Relaxed structures: Ca3Mn2O7

In Ca3Mn2O7, every Mn atom was replaced by V, Cr, Mo or W. Each began in the structure of Ca3Mn2O7, and the atoms and the lattice relaxed within its symmetry.

Ca3Mn2O7 (I4/mmm), spin-polarized, not the ground state, unstable to distortion according to a learned potential, relaxed in r2SCAN:
{"group": "I4/mmm", "cell": {"a": 3.719, "c": 19.167}, "sites": [["Ca", "2a", 0, 0, 0], ["Ca", "4e", 0, 0, 0.1839], ["Mn", "4e", 0, 0, 0.4003], ["O", "2b", 0, 0, 0.5], ["O", "4e", 0, 0, 0.3028], ["O", "8g", 0, 0.5, 0.0977]]}

Ca3Mn2O7 (I4/mmm), spin-polarized, not the ground state, unstable to distortion according to a learned potential, relaxed in PBEsol:
{"group": "I4/mmm", "cell": {"a": 3.707, "c": 19.046}, "sites": [["Ca", "2a", 0, 0, 0], ["Ca", "4e", 0, 0, 0.1837], ["Mn", "4e", 0, 0, 0.3999], ["O", "2b", 0, 0, 0.5], ["O", "4e", 0, 0, 0.3023], ["O", "8g", 0, 0.5, 0.0977]]}

Ca3V2O7 (I4/mmm), unstable to distortion according to a learned potential, relaxed in r2SCAN:
{"group": "I4/mmm", "cell": {"a": 3.738, "c": 19.45}, "sites": [["Ca", "2a", 0, 0, 0], ["Ca", "4e", 0, 0, 0.1863], ["O", "2b", 0, 0, 0.5], ["O", "4e", 0, 0, 0.302], ["O", "8g", 0, 0.5, 0.0972], ["V", "4e", 0, 0, 0.4025]]}

Ca3V2O7 (I4/mmm), unstable to distortion according to a learned potential, relaxed in PBEsol:
{"group": "I4/mmm", "cell": {"a": 3.725, "c": 19.35}, "sites": [["Ca", "2a", 0, 0, 0], ["Ca", "4e", 0, 0, 0.1864], ["O", "2b", 0, 0, 0.5], ["O", "4e", 0, 0, 0.3016], ["O", "8g", 0, 0.5, 0.0973], ["V", "4e", 0, 0, 0.4023]]}

Ca3Cr2O7 (I4/mmm), spin-polarized, not the ground state, unstable to distortion according to a learned potential, relaxed in PBEsol:
{"group": "I4/mmm", "cell": {"a": 3.684, "c": 19.43}, "sites": [["Ca", "2a", 0, 0, 0], ["Ca", "4e", 0, 0, 0.186], ["Cr", "4e", 0, 0, 0.4], ["O", "2b", 0, 0, 0.5], ["O", "4e", 0, 0, 0.3017], ["O", "8g", 0, 0.5, 0.0985]]}

Ca3Mo2O7 (I4/mmm), unstable to distortion according to a learned potential, relaxed in PBEsol:
{"group": "I4/mmm", "cell": {"a": 3.909, "c": 19.514}, "sites": [["Ca", "2a", 0, 0, 0], ["Ca", "4e", 0, 0, 0.1862], ["Mo", "4e", 0, 0, 0.4007], ["O", "2b", 0, 0, 0.5], ["O", "4e", 0, 0, 0.2981], ["O", "8g", 0, 0.5, 0.0991]]}

Ca3W2O7 (I4/mmm), unstable to distortion according to a learned potential, relaxed in PBEsol:
{"group": "I4/mmm", "cell": {"a": 3.923, "c": 19.573}, "sites": [["Ca", "2a", 0, 0, 0], ["Ca", "4e", 0, 0, 0.1866], ["O", "2b", 0, 0, 0.5], ["O", "4e", 0, 0, 0.298], ["O", "8g", 0, 0.5, 0.0995], ["W", "4e", 0, 0, 0.4005]]}

Ca3Mo2O7 (I4/mmm), held on the lattice of Ca3Mn2O7, relaxed in r2SCAN:
{"group": "I4/mmm", "cell": {"a": 3.719, "c": 19.165}, "sites": [["Ca", "2a", 0, 0, 0], ["Ca", "4e", 0, 0, 0.1866], ["Mo", "4e", 0, 0, 0.3996], ["O", "2b", 0, 0, 0.5], ["O", "4e", 0, 0, 0.2963], ["O", "8g", 0, 0.5, 0.0995]]}

Ca3Mo2O7 (I4/mmm), held on the lattice of Ca3Mn2O7, relaxed in PBEsol:
{"group": "I4/mmm", "cell": {"a": 3.707, "c": 19.046}, "sites": [["Ca", "2a", 0, 0, 0], ["Ca", "4e", 0, 0, 0.1864], ["Mo", "4e", 0, 0, 0.3994], ["O", "2b", 0, 0, 0.5], ["O", "4e", 0, 0, 0.296], ["O", "8g", 0, 0.5, 0.0996]]}
